Monoclinic Cd3ZnSe4 from first principles

This crystal was derived from Cd3ZnTe4 (C2/m; itself made from CdTe by substitution) by replacing Te by Se.

The geometry is from r2SCAN (VASP, 450 eV cutoff) under symmetry constraints. Single-point runs followed with the hybrid HSE06 (VASP). Values from PBEsol (VASP) and the machine-learned potential PET-OMAD-S follow a separate relaxation.

Computing times, on virtual CPUs of a shared Intel Xeon server
Method | k-points | One run
r2SCAN (VASP) | 9×9×5 | 3.4 min on 16 CPUs
PBEsol (VASP) | 9×9×5 | 3.8 min on 2 CPUs
HSE06 (VASP) | 5×5×3 | 33 min on 16 CPUs
PET-OMAD-S | n/a | under 1 s on 1 CPU
One run is the wall time to compute the 8-atom cell from scratch, at fixed geometry with those k-points, plus any analysis of its bands, orbitals and charges, which differs between methods.

A machine-learned potential finds that this structure, once disturbed, distorts and gains at least 61 meV per atom. The density of states is a broadened average over interpolated bands, and can be 20% or more from the value at the Fermi level itself.

The crystal is monoclinic (C2/m). Its primitive cell in JSON:
{"lattice_angstrom": [[6.5834, -1.9918, -0.0406], [6.5834, 1.9918, -0.0406], [-1.239, 0.0, 6.7792]], "species": ["Zn", "Cd", "Cd", "Cd", "Se", "Se", "Se", "Se"], "fractional": [[0.0, 0.0, 0.0], [0.5, 0.5, 0.5], [0.7531, 0.7531, 0.2468], [0.2469, 0.2469, 0.7532], [0.1218, 0.1218, 0.3377], [0.6188, 0.6188, 0.8621], [0.8782, 0.8782, 0.6623], [0.3812, 0.3812, 0.1379]]}

Method | Band gap (eV) | Formation energy (eV/atom) | Volume per atom (Å³) | Density of states at E_F (states/eV per atom)
r2SCAN | 0.39 | −0.605 | 22.20 | n/a
HSE06 | 0.71 | n/a | n/a | n/a
PBEsol | 0.00 | −0.443 | 21.53 | 0.14
PET-OMAD-S | n/a | −0.447 | 21.32 | n/a

In r2SCAN the valence edge is mainly Se p; the conduction edge is mainly Cd s and Se p.

At 0 K, PET-OMAD-S finds a vibration that is very soft or unstable.